Computed properties of Cu2Pd8Pt (C2/m)

This crystal was derived from Fe2Pd8Ni (C2/m) by replacing Ni by Pt, then replacing Fe by Cu.

Method
r2SCAN: meta-GGA DFT (VASP), gave the structure
PBEsol: plane-wave DFT (VASP), relaxed for itself
MACE-MPA-0: machine-learned potential, relaxed for itself

Computing times, on virtual CPUs of a shared Intel Xeon server
Method | k-points | One run
r2SCAN (VASP) | 8×8×5 | not given
r2SCAN (GPAW) | 8×8×5 | 25 min on 8 CPUs
PBEsol (VASP) | 8×8×5 | not given
MS1 (VASP) | 8×8×5 | not given
MACE-MPA-0 | n/a | under 1 s on 1 CPU
PBEsol+DMFT (w2dynamics) | 10×6×10 | not given
One run is the wall time to compute the 11-atom cell from scratch, at fixed geometry with those k-points, plus any analysis of its bands, orbitals and charges, which differs between methods. DMFT's k-points and times are for primitive cells, which can have fewer atoms, and one run covers its bands and all the iterations of its loop.

The density of states is a broadened average over interpolated bands, and can be 20% or more from the value at the Fermi level itself.

Structure
The crystal is monoclinic (C2/m). Its primitive cell in POSCAR format:
Cu2Pd8Pt
1.0
6.9394 -1.9428 0.0472
6.9394 1.9428 0.0472
-1.6886 0 5.8737
Cu Pt Pd
2 1 8
Direct
0.2721 0.2721 0.3647
0.7279 0.7279 0.6353
0 0 0
0.0958 0.0958 0.459
0.9042 0.9042 0.541
0.1837 0.1837 0.9132
0.8163 0.8163 0.0868
0.3587 0.3587 0.8033
0.6413 0.6413 0.1967
0.4516 0.4516 0.2703
0.5484 0.5484 0.7297

Stability
At 0 K, MACE-MPA-0 finds no imaginary vibration in a supercell of 22 atoms.

Properties
Property | Method and value
Formation energy (eV/atom) | r2SCAN gives −0.052, PBEsol gives −0.045, MACE-MPA-0 gives −0.050
Volume per atom (Å³) | r2SCAN gives 14.43, PBEsol gives 14.05, MACE-MPA-0 gives 14.89
Bulk modulus (GPa) | MACE-MPA-0 gives 156
Density of states within 0.4 eV of E_F (states/eV per atom) | r2SCAN gives 1.31, PBEsol gives 1.36

It has no band gap in r2SCAN, and the states at the Fermi level are mainly Pd d. Dynamical mean-field theory (PBEsol+DMFT in w2dynamics; U = 5.1 eV and J = 0.7 eV on Pd d) describes the paramagnet at 600 K. Such results depend on U and J. The paramagnet is a Fermi liquid. It has a mass enhancement of 1.1 and no large unscreened d moment.